Relaxed structures: LaTiO3

Hydrostatic pressure was applied to LaTiO3. The atoms and the lattice relaxed at each pressure.

LaTiO3 (Pm-3m), unstable to distortion according to a learned potential, relaxed in r2SCAN (VASP):
{"group": "Pm-3m", "cell": {"a": 3.936}, "sites": [["La", "1a", 0, 0, 0], ["O", "3c", 0, 0.5, 0.5], ["Ti", "1b", 0.5, 0.5, 0.5]]}

LaTiO3 (Pm-3m), unstable to distortion according to a learned potential, relaxed in LDA (Quantum ESPRESSO):
{"group": "Pm-3m", "cell": {"a": 3.876}, "sites": [["La", "1a", 0, 0, 0], ["O", "3c", 0, 0.5, 0.5], ["Ti", "1b", 0.5, 0.5, 0.5]]}

LaTiO3 (Pm-3m), unstable to distortion according to a learned potential, relaxed in mBEEF (VASP):
{"group": "Pm-3m", "cell": {"a": 3.935}, "sites": [["La", "1a", 0, 0, 0], ["O", "3c", 0, 0.5, 0.5], ["Ti", "1b", 0.5, 0.5, 0.5]]}

LaTiO3 (Pm-3m), at 4 GPa, relaxed in r2SCAN (VASP):
{"group": "Pm-3m", "cell": {"a": 3.91}, "sites": [["La", "1a", 0, 0, 0], ["O", "3c", 0, 0.5, 0.5], ["Ti", "1b", 0.5, 0.5, 0.5]]}

LaTiO3 (Pm-3m), at 4 GPa, relaxed in mBEEF (VASP):
{"group": "Pm-3m", "cell": {"a": 3.908}, "sites": [["La", "1a", 0, 0, 0], ["O", "3c", 0, 0.5, 0.5], ["Ti", "1b", 0.5, 0.5, 0.5]]}

LaTiO3 (Pm-3m), at 8 GPa, relaxed in r2SCAN (VASP):
{"group": "Pm-3m", "cell": {"a": 3.887}, "sites": [["La", "1a", 0, 0, 0], ["O", "3c", 0, 0.5, 0.5], ["Ti", "1b", 0.5, 0.5, 0.5]]}

LaTiO3 (Pm-3m), at 8 GPa, relaxed in PBEsol (VASP):
{"group": "Pm-3m", "cell": {"a": 3.859}, "sites": [["La", "1a", 0, 0, 0], ["O", "3c", 0, 0.5, 0.5], ["Ti", "1b", 0.5, 0.5, 0.5]]}

LaTiO3 (Pm-3m), at 8 GPa, relaxed in mBEEF (VASP):
{"group": "Pm-3m", "cell": {"a": 3.884}, "sites": [["La", "1a", 0, 0, 0], ["O", "3c", 0, 0.5, 0.5], ["Ti", "1b", 0.5, 0.5, 0.5]]}

LaTiO3 (Pm-3m), at 16 GPa, relaxed in r2SCAN (VASP):
{"group": "Pm-3m", "cell": {"a": 3.846}, "sites": [["La", "1a", 0, 0, 0], ["O", "3c", 0, 0.5, 0.5], ["Ti", "1b", 0.5, 0.5, 0.5]]}

LaTiO3 (Pm-3m), at 16 GPa, relaxed in PBEsol (VASP):
{"group": "Pm-3m", "cell": {"a": 3.819}, "sites": [["La", "1a", 0, 0, 0], ["O", "3c", 0, 0.5, 0.5], ["Ti", "1b", 0.5, 0.5, 0.5]]}

LaTiO3 (Pm-3m), at 16 GPa, relaxed in LDA (Quantum ESPRESSO):
{"group": "Pm-3m", "cell": {"a": 3.794}, "sites": [["La", "1a", 0, 0, 0], ["O", "3c", 0, 0.5, 0.5], ["Ti", "1b", 0.5, 0.5, 0.5]]}

LaTiO3 (Pm-3m), at 16 GPa, relaxed in mBEEF (VASP):
{"group": "Pm-3m", "cell": {"a": 3.841}, "sites": [["La", "1a", 0, 0, 0], ["O", "3c", 0, 0.5, 0.5], ["Ti", "1b", 0.5, 0.5, 0.5]]}
